Relaxed structures: Li2BiNbO6

Hydrostatic pressure was applied to Li2BiNbO6. The atoms and the lattice relaxed at each pressure.

Li2BiNbO6 (P4/m), unstable to distortion according to a learned potential, relaxed in r2SCAN+SOC (our DFT code):
{"group": "P4/m", "cell": {"a": 5.478, "c": 4.006}, "sites": [["Bi", "1a", 0, 0, 0], ["Li", "2f", 0, 0.5, 0.5], ["Nb", "1c", 0.5, 0.5, 0], ["O", "1b", 0, 0, 0.5], ["O", "1d", 0.5, 0.5, 0.5], ["O", "4j", 0.1801, 0.3339, 0]]}

Li2BiNbO6 (P4/m), at 4 GPa, relaxed in r2SCAN (our DFT code):
{"group": "P4/m", "cell": {"a": 5.424, "c": 3.979}, "sites": [["Bi", "1a", 0, 0, 0], ["Li", "2f", 0, 0.5, 0.5], ["Nb", "1c", 0.5, 0.5, 0], ["O", "1b", 0, 0, 0.5], ["O", "1d", 0.5, 0.5, 0.5], ["O", "4j", 0.1768, 0.3367, 0]]}

Li2BiNbO6 (P4/m), at 4 GPa, relaxed in PBEsol (Quantum ESPRESSO):
{"group": "P4/m", "cell": {"a": 5.42, "c": 3.987}, "sites": [["Bi", "1a", 0, 0, 0], ["Li", "2f", 0, 0.5, 0.5], ["Nb", "1c", 0.5, 0.5, 0], ["O", "1b", 0, 0, 0.5], ["O", "1d", 0.5, 0.5, 0.5], ["O", "4j", 0.1759, 0.3406, 0]]}

Li2BiNbO6 (P4/m), at 4 GPa, relaxed in r2SCAN+SOC (our DFT code):
{"group": "P4/m", "cell": {"a": 5.423, "c": 3.979}, "sites": [["Bi", "1a", 0, 0, 0], ["Li", "2f", 0, 0.5, 0.5], ["Nb", "1c", 0.5, 0.5, 0], ["O", "1b", 0, 0, 0.5], ["O", "1d", 0.5, 0.5, 0.5], ["O", "4j", 0.1767, 0.3368, 0]]}

Li2BiNbO6 (P4/m), at 8 GPa, relaxed in r2SCAN (our DFT code):
{"group": "P4/m", "cell": {"a": 5.377, "c": 3.955}, "sites": [["Bi", "1a", 0, 0, 0], ["Li", "2f", 0, 0.5, 0.5], ["Nb", "1c", 0.5, 0.5, 0], ["O", "1b", 0, 0, 0.5], ["O", "1d", 0.5, 0.5, 0.5], ["O", "4j", 0.1741, 0.3391, 0]]}

Li2BiNbO6 (P4/m), at 8 GPa, relaxed in PBEsol (Quantum ESPRESSO):
{"group": "P4/m", "cell": {"a": 5.37, "c": 3.961}, "sites": [["Bi", "1a", 0, 0, 0], ["Li", "2f", 0, 0.5, 0.5], ["Nb", "1c", 0.5, 0.5, 0], ["O", "1b", 0, 0, 0.5], ["O", "1d", 0.5, 0.5, 0.5], ["O", "4j", 0.173, 0.3429, 0]]}

Li2BiNbO6 (P4/m), at 8 GPa, relaxed in r2SCAN+SOC (our DFT code):
{"group": "P4/m", "cell": {"a": 5.376, "c": 3.954}, "sites": [["Bi", "1a", 0, 0, 0], ["Li", "2f", 0, 0.5, 0.5], ["Nb", "1c", 0.5, 0.5, 0], ["O", "1b", 0, 0, 0.5], ["O", "1d", 0.5, 0.5, 0.5], ["O", "4j", 0.174, 0.3392, 0]]}

Li2BiNbO6 (P4/m), at 16 GPa, relaxed in r2SCAN (our DFT code):
{"group": "P4/m", "cell": {"a": 5.296, "c": 3.912}, "sites": [["Bi", "1a", 0, 0, 0], ["Li", "2f", 0, 0.5, 0.5], ["Nb", "1c", 0.5, 0.5, 0], ["O", "1b", 0, 0, 0.5], ["O", "1d", 0.5, 0.5, 0.5], ["O", "4j", 0.1697, 0.3428, 0]]}

Li2BiNbO6 (P4/m), at 16 GPa, relaxed in PBEsol (Quantum ESPRESSO):
{"group": "P4/m", "cell": {"a": 5.287, "c": 3.917}, "sites": [["Bi", "1a", 0, 0, 0], ["Li", "2f", 0, 0.5, 0.5], ["Nb", "1c", 0.5, 0.5, 0], ["O", "1b", 0, 0, 0.5], ["O", "1d", 0.5, 0.5, 0.5], ["O", "4j", 0.1686, 0.3464, 0]]}

Li2BiNbO6 (P4/m), at 16 GPa, relaxed in r2SCAN+SOC (our DFT code):
{"group": "P4/m", "cell": {"a": 5.295, "c": 3.912}, "sites": [["Bi", "1a", 0, 0, 0], ["Li", "2f", 0, 0.5, 0.5], ["Nb", "1c", 0.5, 0.5, 0], ["O", "1b", 0, 0, 0.5], ["O", "1d", 0.5, 0.5, 0.5], ["O", "4j", 0.1697, 0.3428, 0]]}
